Relaxed structures: SrAuZn11

One point defect at a time was put into SrAuZn11: Zn vacancy (next to 10 Zn); Zn vacancy (next to 1 Au, 1 Sr and 12 Zn). The perfect cell has 26 atoms. Its lattice was held, and the atoms relaxed.

SrAuZn11 (P-1), relaxed in r2SCAN:
{"group": "P-1", "cell": {"a": 5.151, "b": 6.872, "c": 6.932, "alpha": 82.1, "beta": 68.19, "gamma": 68.28}, "sites": [["Au", "1e", 0.5, 0.5, 0], ["Sr", "1a", 0, 0, 0], ["Zn", "1b", 0, 0, 0.5], ["Zn", "1c", 0, 0.5, 0], ["Zn", "1f", 0.5, 0, 0.5], ["Zn", "2i", 0.0144, 0.3567, 0.64], ["Zn", "2i", 0.2637, 0.2291, 0.2373], ["Zn", "2i", 0.3453, 0.6432, 0.6404], ["Zn", "2i", 0.499, 0.7707, 0.2375]]}

SrAuZn11 (P-1), relaxed in PBEsol:
{"group": "P-1", "cell": {"a": 5.122, "b": 6.84, "c": 6.876, "alpha": 82.0, "beta": 68.13, "gamma": 68.06}, "sites": [["Au", "1e", 0.5, 0.5, 0], ["Sr", "1a", 0, 0, 0], ["Zn", "1b", 0, 0, 0.5], ["Zn", "1c", 0, 0.5, 0], ["Zn", "1f", 0.5, 0, 0.5], ["Zn", "2i", 0.009, 0.3559, 0.6406], ["Zn", "2i", 0.2663, 0.2255, 0.2335], ["Zn", "2i", 0.3496, 0.644, 0.641], ["Zn", "2i", 0.4997, 0.2258, 0.7663]]}

A neutral Zn vacancy (next to 10 Zn) in SrAuZn11 (P-1), 26-atom cell, relaxed in r2SCAN:
25
Lattice="-2.5584 0 6.4036 2.5756 -6.4357 -0.0199 7.7438 0 6.324" pbc="T T T"
Zn 1.346 -3.328 0.023
Zn 2.401 -4.219 2.356
Zn 1.296 0 3.182
Au -1.21 -0.038 3.382
Zn 5.556 -4.016 4.012
Zn 2.767 -2.217 3.988
Zn 0.221 -1.852 4.914
Zn 5.173 -1.407 4.924
Zn 7.768 -5.133 5.032
Zn 2.176 -4.475 5.048
Sr 4.994 -6.328 6.288
Zn 6.456 -3.218 6.334
Zn 3.822 -3.108 6.321
Sr -2.384 -0.107 6.46
Zn 5.144 -1.303 7.636
Zn 7.739 -5.029 7.744
Zn 0.433 -1.961 7.7
Zn 2.389 -4.584 7.834
Zn 5.195 -4.117 8.607
Zn 7.356 -2.42 8.656
Zn 2.888 -2.179 8.651
Au 3.82 -6.398 9.366
Zn 3.889 0 9.546
Zn 7.466 -4.256 10.421
Zn 5.158 -2.319 10.465

A neutral Zn vacancy (next to 10 Zn) in SrAuZn11 (P-1), 26-atom cell, relaxed in PBEsol:
25
Lattice="-2.5307 0 6.359 2.561 -6.3813 -0.0145 7.7132 0 6.3012" pbc="T T T"
Zn 2.436 -4.153 2.291
Zn 1.296 0 3.165
Au -1.228 -0.081 3.315
Zn 2.716 -2.229 4.025
Zn 5.199 -4.035 4.054
Zn 7.718 -4.966 4.916
Zn 0.207 -1.739 4.931
Zn 5.139 -1.379 4.939
Zn 2.445 -4.68 4.955
Sr 5.053 -6.311 6.301
Zn 6.433 -3.191 6.308
Zn 3.784 -3.087 6.322
Zn -1.163 -3.295 6.353
Sr -2.432 -0.071 6.374
Zn 7.727 -5.003 7.678
Zn 2.415 -4.642 7.744
Zn 0.176 -1.701 7.719
Zn 5.147 -1.415 7.701
Zn 5.279 -4.063 8.568
Zn 7.667 -2.347 8.563
Zn 2.74 -2.202 8.613
Au 3.849 -6.301 9.36
Zn 3.887 0 9.495
Zn 7.595 -4.179 10.363
Zn 5.056 -2.318 10.408

A neutral Zn vacancy (next to 1 Au, 1 Sr and 12 Zn) in SrAuZn11 (P-1), 26-atom cell, relaxed in r2SCAN:
25
Lattice="-2.5584 0 6.4036 2.5756 -6.4357 -0.0199 7.7438 0 6.324" pbc="T T T"
Sr 2.571 -6.375 0.038
Zn 0.056 -2.308 2.26
Au 3.86 -0.103 3.15
Zn 3.864 -6.4 3.154
Zn 5.126 -4.139 4.056
Zn 2.504 -2.269 4.157
Zn 7.746 -4.919 4.836
Zn 2.599 -4.933 4.887
Zn 0.007 -1.526 4.9
Zn 5.213 -1.486 4.926
Zn 3.887 -3.237 6.313
Zn 6.451 -3.234 6.309
Sr 5.172 -6.428 6.358
Zn 1.304 -3.232 6.376
Zn 7.718 -4.881 7.806
Zn -0.011 -1.549 7.804
Zn 5.156 -1.543 7.806
Zn 2.628 -4.858 7.88
Zn 5.238 -4.128 8.628
Zn 2.667 -2.34 8.63
Au 9.035 -6.428 9.498
Zn 3.887 -0.013 9.543
Zn 7.755 -4.134 10.419
Zn 5.103 -2.312 10.465
Zn 6.462 -3.206 12.691

A neutral Zn vacancy (next to 1 Au, 1 Sr and 12 Zn) in SrAuZn11 (P-1), 26-atom cell, relaxed in PBEsol:
25
Lattice="-2.5307 0 6.359 2.561 -6.3813 -0.0145 7.7132 0 6.3012" pbc="T T T"
Sr 2.554 -6.321 0.042
Zn 0.047 -2.28 2.248
Zn 3.845 -6.338 3.135
Au 3.845 -0.096 3.145
Zn 5.12 -4.11 4.043
Zn 0.036 -4.097 4.078
Zn 2.519 -2.276 4.111
Zn 7.716 -4.894 4.843
Zn 2.598 -4.915 4.89
Zn 0.024 -1.487 4.895
Zn 5.202 -1.45 4.929
Sr 5.159 -6.38 6.323
Zn 1.308 -3.202 6.344
Zn 3.88 -3.209 6.282
Zn 6.429 -3.204 6.288
Zn 0 -1.503 7.737
Zn 7.685 -4.859 7.76
Zn 2.628 -4.847 7.805
Zn 5.136 -1.51 7.754
Zn 5.198 -4.101 8.58
Zn 2.637 -2.321 8.575
Au 9 -6.371 9.461
Zn 3.882 -0.013 9.491
Zn 5.117 -2.288 10.414
Zn 6.454 -3.181 12.635
